Relaxed structures: TiSi

The outermost plane of Si on both faces of a (001) film of TiSi was replaced by C, Al or V. The film has 16 atoms in its cell. They relaxed, at the in-plane lattice that an earlier step gave it.

A (001) film of TiSi, about 10 Å thick, relaxed in PBEsol (Quantum ESPRESSO):
16
Lattice="6.4563 0 0 0 3.6209 0 0 0 21.8993" pbc="T T F"
Si 3.008 2.716 6.393
Ti 1.096 0.905 6.721
Si 3.508 0.905 7.832
Ti 5.368 2.716 7.894
Si 0.281 0.905 9.036
Ti 2.08 2.716 9.04
Ti 4.329 0.905 10.287
Si 6.155 2.716 10.457
Si 2.927 2.716 11.442
Ti 1.101 0.905 11.612
Si 3.509 0.905 12.863
Ti 5.308 2.716 12.859
Ti 2.14 2.716 14.005
Si 0.28 0.905 14.067
Ti 4.324 0.905 15.178
Si 6.236 2.716 15.507

A (001) film of TiSi, about 10 Å thick, with C for the outermost Si, relaxed in PBEsol (Quantum ESPRESSO):
16
Lattice="6.4563 0 0 0 3.6209 0 0 0 22.122" pbc="T T F"
Ti 1.426 0.905 6.859
C 2.777 2.716 7.206
Ti 5.245 2.716 7.927
Si 3.533 0.905 7.974
Si 0.265 0.905 9.042
Ti 2.113 2.716 9.223
Ti 4.317 0.905 10.423
Si 6.149 2.716 10.498
Si 2.921 2.716 11.624
Ti 1.089 0.905 11.699
Ti 5.342 2.716 12.899
Si 3.493 0.905 13.08
Si 0.304 0.905 14.148
Ti 2.016 2.716 14.195
C 6.005 2.716 14.916
Ti 4.654 0.905 15.263

A (001) film of TiSi, about 10 Å thick, with Al for the outermost Si, spin-polarized, relaxed in PBEsol (Quantum ESPRESSO):
16
Lattice="6.4563 0 0 0 3.6209 0 0 0 22.122" pbc="T T F"
Al 2.994 2.716 6.252
Ti 1.019 0.905 6.819
Si 3.503 0.905 7.898
Ti 5.375 2.716 8.049
Ti 2.11 2.716 9.121
Si 0.303 0.905 9.171
Ti 4.349 0.905 10.388
Si 6.173 2.716 10.595
Si 2.945 2.716 11.527
Ti 1.121 0.905 11.734
Si 3.531 0.905 12.951
Ti 5.338 2.716 13.001
Ti 2.146 2.716 14.073
Si 0.275 0.905 14.224
Ti 4.247 0.905 15.303
Al 6.222 2.716 15.87

A (001) film of TiSi, about 10 Å thick, with V for the outermost Si, spin-polarized, relaxed in PBEsol (Quantum ESPRESSO):
16
Lattice="6.4563 0 0 0 3.6209 0 0 0 22.122" pbc="T T F"
V 3.024 2.716 6.398
Ti 1.185 0.905 6.8
Si 3.453 0.905 7.945
Ti 5.291 2.716 8.011
Si 0.285 0.905 9.131
Ti 2.104 2.716 9.129
Ti 4.331 0.905 10.418
Si 6.151 2.716 10.569
Si 2.923 2.716 11.553
Ti 1.103 0.905 11.704
Si 3.513 0.905 12.992
Ti 5.332 2.716 12.993
Ti 2.063 2.716 14.111
Si 0.225 0.905 14.177
Ti 4.413 0.905 15.322
V 6.252 2.716 15.724
